Relaxed structures: Zn2Cl3Br

In Zn2Cl3Br, one Zn atom in 8 (next to 2 Br and 2 Cl) was replaced by Al, Cd or Sb. All runs used one cell of 24 atoms, in which the atoms and the lattice relaxed.

Zn2Cl3Br (Pmm2), relaxed in r2SCAN+D3(BJ) (our DFT code):
{"group": "Pmm2", "cell": {"a": 3.696, "b": 3.741, "c": 10.799}, "sites": [["Br", "1b", 0, 0.5, 0.1341], ["Cl", "1b", 0, 0.5, 0.6331], ["Cl", "1c", 0.5, 0, 0.3886], ["Cl", "1c", 0.5, 0, 0.8707], ["Zn", "1a", 0, 0, 0.9947], ["Zn", "1d", 0.5, 0.5, 0.5101]]}

Zn2Cl3Br (Pmm2), relaxed in rVV10 (our DFT code):
{"group": "Pmm2", "cell": {"a": 3.737, "b": 3.788, "c": 10.692}, "sites": [["Br", "1a", 0, 0, 0.1387], ["Cl", "1a", 0, 0, 0.637], ["Cl", "1d", 0.5, 0.5, 0.3846], ["Cl", "1d", 0.5, 0.5, 0.8663], ["Zn", "1b", 0, 0.5, 0.9946], ["Zn", "1c", 0.5, 0, 0.5101]]}

Zn2Cl3Br (Pmm2), relaxed in r2SCAN+D3(BJ)-ATM (our DFT code):
{"group": "Pmm2", "cell": {"a": 3.699, "b": 3.745, "c": 10.867}, "sites": [["Br", "1b", 0, 0.5, 0.1334], ["Cl", "1b", 0, 0.5, 0.6323], ["Cl", "1c", 0.5, 0, 0.3893], ["Cl", "1c", 0.5, 0, 0.8715], ["Zn", "1a", 0, 0, 0.9948], ["Zn", "1d", 0.5, 0.5, 0.5101]]}

Zn2Cl3Br (Pmm2), relaxed in vdW-DF-cx (SIESTA):
{"group": "Pmm2", "cell": {"a": 3.693, "b": 3.733, "c": 10.868}, "sites": [["Br", "1a", 0, 0, 0.1389], ["Cl", "1a", 0, 0, 0.6367], ["Cl", "1d", 0.5, 0.5, 0.3836], ["Cl", "1d", 0.5, 0.5, 0.8672], ["Zn", "1b", 0, 0.5, 0.9952], ["Zn", "1c", 0.5, 0, 0.5097]]}

Al substituting for Zn (next to 2 Br and 2 Cl) in Zn2Cl3Br (Pmm2), 1 in 8, relaxed in r2SCAN+D3(BJ) (our DFT code):
{"group": "Fmm2", "cell": {"a": 7.478, "b": 15.076, "c": 21.963}, "sites": [["Al", "4a", 0, 0, 0.0072], ["Br", "8b", 0.25, 0.25, 0.0708], ["Br", "8d", 0.2489, 0, 0.0674], ["Cl", "8b", 0.25, 0.25, 0.3123], ["Cl", "8c", 0, 0.1129, 0.9453], ["Cl", "8c", 0, 0.1227, 0.6949], ["Cl", "8c", 0, 0.1235, 0.1946], ["Cl", "8c", 0, 0.1514, 0.4288], ["Cl", "8d", 0.2485, 0, 0.3151], ["Zn", "4a", 0, 0, 0.4735], ["Zn", "8c", 0, 0.2488, 0.0023], ["Zn", "16e", 0.2492, 0.1242, 0.2547]]}

Al substituting for Zn (next to 2 Br and 2 Cl) in Zn2Cl3Br (Pmm2), 1 in 8, relaxed in rVV10 (our DFT code):
{"group": "Fmm2", "cell": {"a": 7.653, "b": 15.229, "c": 21.354}, "sites": [["Al", "4a", 0, 0, 0.0045], ["Br", "8b", 0.25, 0.25, 0.0725], ["Br", "8d", 0.2447, 0, 0.0691], ["Cl", "8b", 0.25, 0.25, 0.3159], ["Cl", "8c", 0, 0.1138, 0.9409], ["Cl", "8c", 0, 0.1227, 0.6924], ["Cl", "8c", 0, 0.1238, 0.1924], ["Cl", "8c", 0, 0.1434, 0.4268], ["Cl", "8d", 0.2487, 0, 0.3183], ["Zn", "4a", 0, 0, 0.4797], ["Zn", "8c", 0, 0.2484, 0.5014], ["Zn", "16e", 0.2494, 0.1243, 0.2547]]}

Al substituting for Zn (next to 2 Br and 2 Cl) in Zn2Cl3Br (Pmm2), 1 in 8, relaxed in r2SCAN+D3(BJ)-ATM (our DFT code):
{"group": "Fmm2", "cell": {"a": 7.484, "b": 15.085, "c": 22.104}, "sites": [["Al", "4a", 0, 0, 0.0077], ["Br", "8b", 0.25, 0.25, 0.0705], ["Br", "8d", 0.249, 0, 0.0674], ["Cl", "8b", 0.25, 0.25, 0.3117], ["Cl", "8c", 0, 0.1128, 0.946], ["Cl", "8c", 0, 0.1227, 0.6951], ["Cl", "8c", 0, 0.1234, 0.1947], ["Cl", "8c", 0, 0.1517, 0.4292], ["Cl", "8d", 0.2485, 0, 0.3145], ["Zn", "4a", 0, 0, 0.4737], ["Zn", "8c", 0, 0.2489, 0.0025], ["Zn", "16e", 0.2492, 0.1242, 0.2545]]}

Al substituting for Zn (next to 2 Br and 2 Cl) in Zn2Cl3Br (Pmm2), 1 in 8, relaxed in vdW-DF-cx (SIESTA):
{"group": "Fmm2", "cell": {"a": 7.453, "b": 14.983, "c": 22.197}, "sites": [["Al", "4a", 0, 0, 0.9909], ["Br", "8b", 0.25, 0.25, 0.4277], ["Br", "8d", 0.2493, 0, 0.4289], ["Cl", "8b", 0.25, 0.25, 0.1858], ["Cl", "8c", 0, 0.1132, 0.056], ["Cl", "8c", 0, 0.123, 0.3074], ["Cl", "8c", 0, 0.1232, 0.8081], ["Cl", "8c", 0, 0.1512, 0.5743], ["Cl", "8d", 0.2484, 0, 0.6832], ["Zn", "4a", 0, 0, 0.5246], ["Zn", "8c", 0, 0.2497, 0.4982], ["Zn", "16e", 0.2486, 0.1242, 0.7457]]}

Cd substituting for Zn (next to 2 Br and 2 Cl) in Zn2Cl3Br (Pmm2), 1 in 8, relaxed in r2SCAN+D3(BJ) (our DFT code):
{"group": "Fmm2", "cell": {"a": 7.54, "b": 14.954, "c": 21.689}, "sites": [["Br", "8b", 0.25, 0.25, 0.0652], ["Br", "8d", 0.2437, 0, 0.5733], ["Cd", "4a", 0, 0, 0.9933], ["Cl", "8b", 0.25, 0.25, 0.3152], ["Cl", "8c", 0, 0.1193, 0.4374], ["Cl", "8c", 0, 0.1249, 0.1953], ["Cl", "8c", 0, 0.1257, 0.6952], ["Cl", "8c", 0, 0.1374, 0.9295], ["Cl", "8d", 0.2492, 0, 0.8156], ["Zn", "4a", 0, 0, 0.5032], ["Zn", "8c", 0, 0.2453, 0.4962], ["Zn", "16e", 0.2498, 0.125, 0.7551]]}

Cd substituting for Zn (next to 2 Br and 2 Cl) in Zn2Cl3Br (Pmm2), 1 in 8, relaxed in rVV10 (our DFT code):
{"group": "Fmm2", "cell": {"a": 7.633, "b": 15.112, "c": 21.452}, "sites": [["Br", "8b", 0.25, 0.25, 0.0677], ["Br", "8d", 0.2431, 0, 0.5755], ["Cd", "4a", 0, 0, 0.9937], ["Cl", "8b", 0.25, 0.25, 0.3172], ["Cl", "8c", 0, 0.1197, 0.435], ["Cl", "8c", 0, 0.125, 0.1932], ["Cl", "8c", 0, 0.1261, 0.6932], ["Cl", "8c", 0, 0.1369, 0.9274], ["Cl", "8d", 0.2491, 0, 0.8176], ["Zn", "4a", 0, 0, 0.5027], ["Zn", "8c", 0, 0.2457, 0.4962], ["Zn", "16e", 0.2499, 0.1251, 0.7551]]}

Cd substituting for Zn (next to 2 Br and 2 Cl) in Zn2Cl3Br (Pmm2), 1 in 8, relaxed in r2SCAN+D3(BJ)-ATM (our DFT code):
{"group": "Fmm2", "cell": {"a": 7.546, "b": 14.965, "c": 21.823}, "sites": [["Br", "8b", 0.25, 0.25, 0.4352], ["Br", "8d", 0.2437, 0, 0.4271], ["Cd", "4a", 0, 0, 0.0066], ["Cl", "8b", 0.25, 0.25, 0.1852], ["Cl", "8c", 0, 0.1192, 0.5622], ["Cl", "8c", 0, 0.1249, 0.8043], ["Cl", "8c", 0, 0.1256, 0.3044], ["Cl", "8c", 0, 0.1374, 0.0701], ["Cl", "8d", 0.2493, 0, 0.1848], ["Zn", "4a", 0, 0, 0.4967], ["Zn", "8c", 0, 0.2453, 0.5038], ["Zn", "16e", 0.2498, 0.125, 0.2449]]}

Cd substituting for Zn (next to 2 Br and 2 Cl) in Zn2Cl3Br (Pmm2), 1 in 8, relaxed in vdW-DF-cx (SIESTA):
{"group": "Fmm2", "cell": {"a": 7.525, "b": 14.893, "c": 21.869}, "sites": [["Br", "8b", 0.25, 0.25, 0.433], ["Br", "8d", 0.2444, 0, 0.4246], ["Cd", "4a", 0, 0, 0.0053], ["Cl", "8b", 0.25, 0.25, 0.1826], ["Cl", "8c", 0, 0.119, 0.5645], ["Cl", "8c", 0, 0.1253, 0.8071], ["Cl", "8c", 0, 0.1261, 0.3071], ["Cl", "8c", 0, 0.136, 0.072], ["Cl", "8d", 0.2491, 0, 0.1826], ["Zn", "4a", 0, 0, 0.4965], ["Zn", "8c", 0, 0.2458, 0.5041], ["Zn", "16e", 0.2499, 0.1252, 0.2451]]}

Sb substituting for Zn (next to 2 Br and 2 Cl) in Zn2Cl3Br (Pmm2), 1 in 8, spin-polarized, relaxed in r2SCAN+D3(BJ) (our DFT code):
24
Lattice="0 -7.442 0.1391 7.6626 3.721 -0.0696 0 3.5172 11.1177" pbc="T T T"
Sb 7.654 3.856 0.992
Cl 5.898 -0.053 1.247
Cl 1.747 -3.774 1.316
Cl 2.549 -0.12 1.537
Cl 5.096 -3.841 1.606
Cl 3.788 -1.986 4.249
Cl 7.654 -2 4.17
Cl 3.856 1.735 4.18
Cl 7.654 1.714 4.162
Zn 1.93 1.745 5.394
Zn 1.891 -1.978 5.536
Zn 5.715 -1.976 5.464
Zn 5.754 1.743 5.466
Cl 5.758 3.657 6.7
Cl 1.868 -3.84 6.848
Cl 1.887 -0.064 6.77
Cl 5.777 -0.119 6.779
Br 7.654 1.949 9.281
Br 3.798 1.53 9.538
Br 3.847 -2.191 9.608
Br 7.654 5.869 9.971
Zn 7.654 3.573 10.907
Zn 4.083 3.416 10.991
Zn 3.562 -0.305 11.061

Sb substituting for Zn (next to 2 Br and 2 Cl) in Zn2Cl3Br (Pmm2), 1 in 8, spin-polarized, relaxed in rVV10 (our DFT code):
24
Lattice="0 -7.5474 0.1221 7.7702 3.7737 -0.0611 0 3.5873 10.8451" pbc="T T T"
Sb 7.761 3.823 0.927
Cl 1.775 -3.79 1.325
Cl 5.977 -0.016 1.264
Cl 5.175 -3.846 1.614
Cl 2.577 -0.072 1.553
Cl 7.761 -2.039 3.989
Cl 7.761 1.736 4.019
Cl 3.834 -2 4.115
Cl 3.918 1.773 4.054
Zn 5.799 -2.012 5.328
Zn 1.953 1.762 5.266
Zn 1.91 -2.007 5.42
Zn 5.843 1.766 5.359
Cl 5.867 3.709 6.617
Cl 1.88 -3.908 6.736
Cl 1.885 -0.065 6.678
Cl 5.872 -0.135 6.675
Br 7.761 1.851 9.067
Br 3.856 1.658 9.223
Br 3.896 -2.115 9.285
Br 7.761 5.874 9.559
Zn 7.761 3.608 10.619
Zn 4.136 3.57 10.714
Zn 3.617 -0.203 10.775

Sb substituting for Zn (next to 2 Br and 2 Cl) in Zn2Cl3Br (Pmm2), 1 in 8, spin-polarized, relaxed in r2SCAN+D3(BJ)-ATM (our DFT code):
24
Lattice="0 -7.4468 0.1473 7.6638 3.7234 -0.0736 0 3.5091 11.212" pbc="T T T"
Sb 7.655 3.867 1.004
Cl 5.9 -0.061 1.246
Cl 1.746 -3.784 1.32
Cl 2.55 -0.127 1.547
Cl 5.096 -3.85 1.62
Cl 7.655 -2.003 4.221
Cl 3.855 1.733 4.218
Cl 7.655 1.716 4.204
Cl 3.791 -1.991 4.292
Zn 1.93 1.746 5.44
Zn 5.716 -1.978 5.514
Zn 5.754 1.744 5.506
Zn 1.893 -1.979 5.579
Cl 5.755 3.658 6.74
Cl 1.892 -0.065 6.814
Cl 5.775 -0.116 6.824
Cl 1.871 -3.839 6.898
Br 7.655 1.962 9.355
Br 3.798 1.502 9.639
Br 3.848 -2.221 9.713
Br 7.655 5.874 10.081
Zn 7.655 3.566 10.999
Zn 4.081 3.39 11.09
Zn 3.565 -0.333 11.164

Sb substituting for Zn (next to 2 Br and 2 Cl) in Zn2Cl3Br (Pmm2), 1 in 8, spin-polarized, relaxed in vdW-DF-cx (SIESTA):
24
Lattice="0 -7.4352 0.1225 7.6795 3.7176 -0.0612 0 3.5376 11.049" pbc="T T T"
Sb 7.671 3.855 0.929
Cl 5.915 -0.037 1.313
Cl 1.747 -3.755 1.374
Cl 5.101 -3.812 1.646
Cl 2.561 -0.094 1.585
Cl 7.671 -2.005 4.054
Cl 7.671 1.724 4.073
Cl 3.871 1.753 4.105
Cl 3.791 -1.965 4.166
Zn 1.931 1.736 5.349
Zn 5.731 -1.981 5.411
Zn 5.775 1.744 5.43
Zn 1.887 -1.974 5.492
Cl 5.798 3.655 6.728
Cl 1.859 -3.844 6.845
Cl 1.864 -0.062 6.79
Cl 5.803 -0.126 6.784
Br 7.671 1.877 9.255
Br 3.806 1.597 9.422
Br 3.856 -2.12 9.483
Br 7.671 5.833 9.787
Zn 4.101 3.481 10.935
Zn 7.671 3.591 10.856
Zn 3.56 -0.236 10.996
